Relaxed structures: GaAlSb2

Shear strain was applied to GaAlSb2 between [100] and [010]. The strain is the decrease of the right angle between them, in hundredths of a radian. Indices refer to the conventional cell of the ordered crystal (Cm). Only the atoms relaxed in the strained cells.

GaAlSb2 (Cm), relaxed in r2SCAN (VASP):
{"group": "Cm", "cell": {"a": 6.249, "b": 5.536, "c": 6.194, "beta": 118.98}, "sites": [["Al", "2a", 0.4148, 0, 0.9157], ["Ga", "2a", 0.3632, 0.5, 0.3655], ["Sb", "2a", 0.0005, 0, 0.9752], ["Sb", "2a", 0.4715, 0, 0.4936]]}

GaAlSb2 (Cm), +1.12% shear strain between [100] and [010], relaxed in r2SCAN (VASP):
4
Lattice="-3.1096 2.7505 0.0359 -3.1409 -2.7852 0.0362 3.0633 0.0173 5.3833" pbc="T T T"
Sb -6.168 -0.032 0.206
Al -3.399 -0.015 0.495
Sb -1.754 -0.014 2.765
Ga 1.087 0.005 3.426

GaAlSb2 (Cm), +1.12% shear strain between [100] and [010], relaxed in PBE (VASP):
4
Lattice="-3.1275 2.7812 0.0179 -3.159 -2.8163 0.0181 3.1124 0.0175 5.4141" pbc="T T T"
Sb 0.065 0 0.152
Al -3.432 -0.018 0.487
Sb -1.745 -0.012 2.756
Ga 1.145 0.008 3.418

GaAlSb2 (Cm), +2.25% shear strain between [100] and [010], relaxed in r2SCAN (VASP):
4
Lattice="-3.0938 2.733 0.0357 -3.1567 -2.8027 0.0364 3.0633 0.0348 5.3833" pbc="T T T"
Sb -6.169 -0.069 0.206
Al -3.399 -0.036 0.493
Sb -1.753 -0.023 2.763
Ga 1.087 0.015 3.428

GaAlSb2 (Cm), +2.25% shear strain between [100] and [010], relaxed in PBE (VASP):
4
Lattice="-3.1117 2.7636 0.0178 -3.1749 -2.834 0.0182 3.1124 0.0352 5.4141" pbc="T T T"
Sb 0.061 0 0.156
Al -3.434 -0.036 0.485
Sb -1.744 -0.024 2.753
Ga 1.149 0.016 3.418

GaAlSb2 (Cm), +3.38% shear strain between [100] and [010], relaxed in r2SCAN (VASP):
4
Lattice="-3.078 2.7155 0.0355 -3.1725 -2.8202 0.0366 3.0633 0.0523 5.3833" pbc="T T T"
Sb -6.167 -0.104 0.208
Al -3.398 -0.055 0.49
Sb -1.756 -0.034 2.762
Ga 1.088 0.024 3.431

GaAlSb2 (Cm), +3.38% shear strain between [100] and [010], relaxed in PBE (VASP):
4
Lattice="-3.0958 2.7459 0.0177 -3.1908 -2.8517 0.0183 3.1124 0.0529 5.4141" pbc="T T T"
Sb 0.062 0 0.158
Al -3.433 -0.055 0.483
Sb -1.746 -0.036 2.753
Ga 1.15 0.024 3.418
